Crystal record: Ta2V2Rh3Pd9 (P-6m2)

The starting structure is that of Ta4Rh3Pd9 (P-6m2), with the Ta on one of its sites replaced by V.

VASP relaxed the atoms and the lattice in PBE, with PBE PAW potentials (V_pv, Rh_pv, Pd, Ta_pv), a 520 eV cutoff, Gaussian smearing of 0.1 eV and 6×6×3 k-points along the computed cell's own vectors. The spins are collinear and spin–orbit coupling is left out, so no moment has an orbital part. An atom's moment is the part within a sphere round it, so the atoms' moments needn't add up to the cell's. In a test, such moments on V to Ni lay typically 0.2 to 0.4 μB from measured ordered moments. In a test, a search of spin orders like the one below ended with antiparallel spins for three in four known antiferromagnets, and with parallel ones for seven in eight ferromagnets.

Computing times, on virtual CPUs of a shared server
Method | k-points | Work | Runs | Total CPU time
PBE (VASP) | 6×6×3 | 1 cell of 16 atoms, relaxed | 4 | 53 min
A total includes any relaxation, mostly from another method's geometry, and further runs for band edges, spin states, other properties or references, whose cells and meshes can differ.

The PBE formation energy is against the pure elements, each relaxed by the same method, and has no fitted corrections. In a test on known compounds, such values lay typically 0.05 eV per atom from measured enthalpies, and over 0.18 in one case of ten. It doesn't show whether the crystal is stable against other compounds.

The crystal is hexagonal (P-6m2). Its 16-atom cell in extended XYZ format, in Å:
16
Lattice="5.537 0 0 -2.7685 4.7952 0 0 0 9.0308" pbc="T T T"
V 0 3.197 6.574
V 0 3.197 2.457
Rh 1.372 2.404 4.515
Rh 0 4.782 4.515
Rh -1.372 2.404 4.515
Pd -1.372 3.989 0
Pd 0 1.613 0
Pd 1.372 3.989 0
Pd 1.393 0.804 6.773
Pd 4.144 0.804 6.773
Pd 2.768 3.187 6.773
Pd 1.393 0.804 2.257
Pd 4.144 0.804 2.257
Pd 2.768 3.187 2.257
Ta 0 0 4.515
Ta 2.768 1.598 0

Spin moments in μB, in the same order of atoms:
PBE: 0.87 0.87 −0.12 −0.12 −0.12 0.00 0.00 0.00 −0.01 −0.01 −0.01 −0.01 −0.01 −0.01 −0.01 −0.02

Net spin moment of the 16-atom cell: PBE gives 1.45 μB
Formation energy: PBE gives −0.385 eV/atom
Volume: PBE gives 14.99 Å³ per atom

In PBE the state given has parallel spins, and no gap or one of under 0.1 eV. Its spins started with sizes of 2.5 μB on V. The crystal was first relaxed from a start with parallel spins, and one other pattern of signs was then tried at that geometry. The first state is the one given. The other had antiparallel spins that cancel, and lay 2 meV per atom of V above it. So small a difference leaves the true order open. The relaxation kept the symmetry of the atoms and their starting spins. Any distortions of under 0.02 Å were then averaged out.